AuAgSb (F-43m)

The starting structure is a calculated one from the Alexandria database (agm003158561).

How was it computed?
r2SCAN: meta-GGA DFT (our DFT code), gave the structure
HSE06: hybrid DFT (our DFT code), at the r2SCAN geometry
PBEsol: plane-wave DFT (our DFT code), relaxed for itself
PET-MAD-S 1.6: machine-learned potential, relaxed for itself

Computing times, on virtual CPUs of a shared Intel Xeon server
Method | k-points | One run
r2SCAN (our DFT code) | 11×11×11 | 45 s on 1 CPU
r2SCAN (VASP) | 11×11×11 | not given
PBEsol (our DFT code) | 11×11×11 | 34 s on 1 CPU
MGGAC (VASP) | 11×11×11 | not given
r2SCAN+SOC (our DFT code) | 11×11×11 | 64 s on 1 CPU
HSE06 (our DFT code) | 10×10×10 | 60 s on 6 CPUs
HSEsol (our DFT code) | 10×10×10 | 71 s on 6 CPUs
PET-MAD-S 1.6 | n/a | under 1 s on 1 CPU
One run is the wall time to compute the 3-atom cell from scratch, at fixed geometry with those k-points, plus any analysis of its bands, orbitals and charges, which differs between methods.

The Fermi velocity is from interpolated bands, which at times puts it 10 to 20% too low. HSE06 tends to make a metal's bands too wide and its moments too large, so a GGA is often nearer to measurement. The density of states is a broadened average over interpolated bands, and can be 20% or more from the value at the Fermi level itself.

Where are the atoms?
The crystal is cubic (F-43m). Its primitive cell in POSCAR format:
AuAgSb
1.0
0 3.2426 3.2426
3.2426 0 3.2426
3.2426 3.2426 0
Ag Sb Au
1 1 1
Direct
0 0 0
0.5 0.5 0.5
0.75 0.75 0.75

What does the calculation predict?
Property | Method and value
Formation energy (eV/atom) | r2SCAN gives −0.014, PBEsol gives −0.012, PET-MAD-S 1.6 gives 0.025
Volume per atom (Å³) | r2SCAN gives 22.73, PBEsol gives 22.09, PET-MAD-S 1.6 gives 22.50
Bulk modulus (GPa) | PBEsol gives 96, PET-MAD-S 1.6 gives 81
Density of states at E_F (states/eV per atom) | r2SCAN gives 0.34, HSE06 gives 0.30, PBEsol gives 0.33
Shear modulus (GPa) | PBEsol gives 6, PET-MAD-S 1.6 gives 9
Debye temperature from elasticity (K) | PBEsol gives 91, PET-MAD-S 1.6 gives 108
Highest phonon at Γ (cm⁻¹) | PBEsol gives 135, PET-MAD-S 1.6 gives 132
Mean Fermi velocity (10⁵ m/s) | r2SCAN gives 9.8, HSE06 gives 11.0, PBEsol gives 9.8

It has no band gap in r2SCAN. It has none in HSE06 or HSEsol either.

What is known of its stability?
At 0 K, PBEsol finds no imaginary vibration at the zone centre.